Relaxed structures: Ni4Al3Sn

In Ni4Al3Sn, every Sn atom was replaced by Ti, In or Pt. Each began in the structure of Ni4Al3Sn, and the atoms and the lattice relaxed within its symmetry.

Ni4Al3Pt (Im-3m), unstable to distortion according to a learned potential, relaxed in r2SCAN (VASP):
{"group": "Im-3m", "cell": {"a": 5.786}, "sites": [["Al", "6b", 0, 0, 0.5], ["Ni", "8c", 0.25, 0.25, 0.25], ["Pt", "2a", 0, 0, 0]]}

Ni4TiAl3 (Im-3m), held on the lattice of Ni4Al3Sn, spin-polarized, relaxed in PBEsol (VASP):
{"group": "Im-3m", "cell": {"a": 5.87}, "sites": [["Al", "6b", 0, 0, 0.5], ["Ni", "8c", 0.25, 0.25, 0.25], ["Ti", "2a", 0, 0, 0]]}
